Relaxed structures: MgCuO2

The amount of N in MgCuO2 was varied, by putting it in place of one O atom (site 4 of 4) in cells of 32 and 16 atoms. In each cell the atoms and the lattice relaxed.

N substituting for O (site 4 of 4) in MgCuO2 (P21/m), 6.25% N, spin-polarized, relaxed in r2SCAN (VASP):
32
Lattice="-5.7473 -0.0007 -0.0145 -0.0186 -0.9814 7.4048 -2.8742 7.4555 -0.126" pbc="T T T"
O -5.071 1.288 0.176
O -2.184 1.289 0.183
Mg -5.089 5.098 0.315
Mg -2.167 5.098 0.323
O -6.504 3.807 1.093
O -3.63 3.795 1.068
Mg -3.63 0.246 1.161
Mg -0.756 0.26 1.208
O -7.939 6.445 1.934
O -5.072 6.445 1.942
Cu -5.059 2.818 1.978
Cu -2.205 2.819 1.985
O -6.508 1.697 2.823
O -3.634 1.691 2.83
Cu -6.509 5.719 3.036
Cu -3.635 5.683 3.064
Cu -5.079 0.964 3.997
Cu -2.195 0.964 4.004
O -5.125 4.975 4.201
O -2.151 4.975 4.209
O -3.64 0.226 5.107
O -0.766 0.222 5.097
Cu -6.514 3.817 5.065
Cu -3.64 3.949 5.248
Mg -7.929 6.419 5.833
Mg -5.102 6.42 5.84
O -5.104 2.819 5.992
O -2.18 2.82 6
N -3.644 5.25 6.746
Mg -6.518 1.517 6.764
Mg -3.644 1.531 6.756
O -6.518 5.345 6.869

N substituting for O (site 4 of 4) in MgCuO2 (P21/m), 6.25% N, spin-polarized, relaxed in PBEsol (VASP):
32
Lattice="-5.7536 -0.0007 -0.0145 -0.0186 -0.9412 7.3958 -2.8775 7.4936 -0.0803" pbc="T T T"
O -5.075 1.293 0.177
O -2.188 1.293 0.185
Mg -5.093 5.119 0.356
Mg -2.171 5.12 0.363
O -6.511 3.806 1.118
O -3.634 3.798 1.08
Mg -3.634 0.249 1.173
Mg -0.757 0.263 1.209
Cu -5.057 2.82 1.976
Cu -2.214 2.82 1.983
O -7.954 6.462 1.974
O -5.072 6.463 1.981
O -6.515 1.705 2.817
O -3.638 1.691 2.824
Cu -3.639 5.743 3.109
Cu -6.516 5.753 3.073
Cu -5.088 0.995 3.994
Cu -2.194 0.995 4.001
O -5.119 5.054 4.252
O -2.165 5.055 4.259
O -3.644 0.285 5.099
O -0.767 0.282 5.098
Cu -6.521 3.899 5.103
Cu -3.644 4.027 5.296
Mg -7.939 6.496 5.868
Mg -5.107 6.496 5.875
O -5.107 2.891 6.001
O -2.186 2.892 6.008
Mg -6.525 1.574 6.765
Mg -3.648 1.583 6.752
N -3.648 5.319 6.777
O -6.525 5.417 6.908

N substituting for O (site 4 of 4) in MgCuO2 (P21/m), 12.5% N, spin-polarized, relaxed in r2SCAN (VASP):
16
Lattice="-2.8716 -0.0003 -0.0073 0.0186 1.0374 -7.4124 0.0004 -7.4912 0.1716" pbc="T T T"
O -2.17 -5.179 -7.067
Mg -2.171 -1.381 -6.927
O -0.737 -2.653 -6.143
Mg -0.736 -6.2 -6.047
O -2.175 0.015 -5.35
Cu -2.175 -3.632 -5.248
O -0.741 -4.753 -4.402
Cu -0.742 -0.744 -4.234
Cu -2.179 -5.477 -3.232
O -2.18 -1.473 -3.096
O -0.746 -6.249 -2.152
Cu -0.747 -2.547 -2.042
Mg -2.184 -0.014 -1.49
O -2.185 -3.697 -1.25
Mg -0.751 -4.976 -0.473
N -0.751 -1.237 -0.532

N substituting for O (site 4 of 4) in MgCuO2 (P21/m), 12.5% N, spin-polarized, relaxed in PBEsol (VASP):
16
Lattice="-2.8678 -0.0003 -0.0072 0.0186 0.9946 -7.4161 0.0006 -7.5477 0.1206" pbc="T T T"
O -2.167 -5.277 -7.124
Mg -2.168 -1.457 -6.924
O -0.736 -2.746 -6.179
Mg -0.735 -6.295 -6.093
O -2.172 -0.057 -5.366
Cu -2.172 -3.733 -5.297
O -0.74 -4.857 -4.467
Cu -0.741 -0.777 -4.236
Cu -2.176 -5.539 -3.286
O -2.177 -1.459 -3.081
O -0.745 -6.276 -2.193
Cu -0.746 -2.541 -2.029
Mg -2.182 -0.001 -1.5
O -2.182 -3.707 -1.287
Mg -0.75 -5.012 -0.511
N -0.75 -1.255 -0.544
